Relaxed structures: AgGaO2

Hydrostatic pressure was applied to AgGaO2. The atoms and the lattice relaxed at each pressure.

AgGaO2 (R-3m), at 2.5 GPa, relaxed in r2SCAN (VASP):
{"group": "R-3m", "cell": {"a": 2.973, "c": 18.575}, "sites": [["Ag", "3a", 0, 0, 0], ["Ga", "3b", 0, 0, 0.5], ["O", "6c", 0, 0, 0.1125]]}

AgGaO2 (R-3m), at 2.5 GPa, relaxed in PBEsol (Quantum ESPRESSO):
{"group": "R-3m", "cell": {"a": 2.967, "c": 18.498}, "sites": [["Ag", "3a", 0, 0, 0], ["Ga", "3b", 0, 0, 0.5], ["O", "6c", 0, 0, 0.1121]]}

AgGaO2 (R-3m), at 2.5 GPa, relaxed in HSE06 (VASP):
{"group": "R-3m", "cell": {"a": 2.983, "c": 18.512}, "sites": [["Ag", "3a", 0, 0, 0], ["Ga", "3b", 0, 0, 0.5], ["O", "6c", 0, 0, 0.1126]]}

AgGaO2 (R-3m), at 5 GPa, relaxed in r2SCAN (VASP):
{"group": "R-3m", "cell": {"a": 2.956, "c": 18.521}, "sites": [["Ag", "3a", 0, 0, 0], ["Ga", "3b", 0, 0, 0.5], ["O", "6c", 0, 0, 0.1123]]}

AgGaO2 (R-3m), at 5 GPa, relaxed in PBEsol (Quantum ESPRESSO):
{"group": "R-3m", "cell": {"a": 2.95, "c": 18.447}, "sites": [["Ag", "3a", 0, 0, 0], ["Ga", "3b", 0, 0, 0.5], ["O", "6c", 0, 0, 0.112]]}

AgGaO2 (R-3m), at 5 GPa, relaxed in HSE06 (VASP):
{"group": "R-3m", "cell": {"a": 2.965, "c": 18.455}, "sites": [["Ag", "3a", 0, 0, 0], ["Ga", "3b", 0, 0, 0.5], ["O", "6c", 0, 0, 0.1125]]}

AgGaO2 (R-3m), at 10 GPa, relaxed in r2SCAN (VASP):
{"group": "R-3m", "cell": {"a": 2.925, "c": 18.419}, "sites": [["Ag", "3a", 0, 0, 0], ["Ga", "3b", 0, 0, 0.5], ["O", "6c", 0, 0, 0.112]]}

AgGaO2 (R-3m), at 10 GPa, relaxed in PBEsol (Quantum ESPRESSO):
{"group": "R-3m", "cell": {"a": 2.917, "c": 18.357}, "sites": [["Ag", "3a", 0, 0, 0], ["Ga", "3b", 0, 0, 0.5], ["O", "6c", 0, 0, 0.1116]]}

AgGaO2 (R-3m), at 10 GPa, relaxed in HSE06 (VASP):
{"group": "R-3m", "cell": {"a": 2.933, "c": 18.355}, "sites": [["Ag", "3a", 0, 0, 0], ["Ga", "3b", 0, 0, 0.5], ["O", "6c", 0, 0, 0.1121]]}

AgGaO2 (R-3m), at 10 GPa, relaxed in LDA (SIESTA):
{"group": "R-3m", "cell": {"a": 2.896, "c": 18.263}, "sites": [["Ag", "3a", 0, 0, 0], ["Ga", "3b", 0, 0, 0.5], ["O", "6c", 0, 0, 0.1114]]}
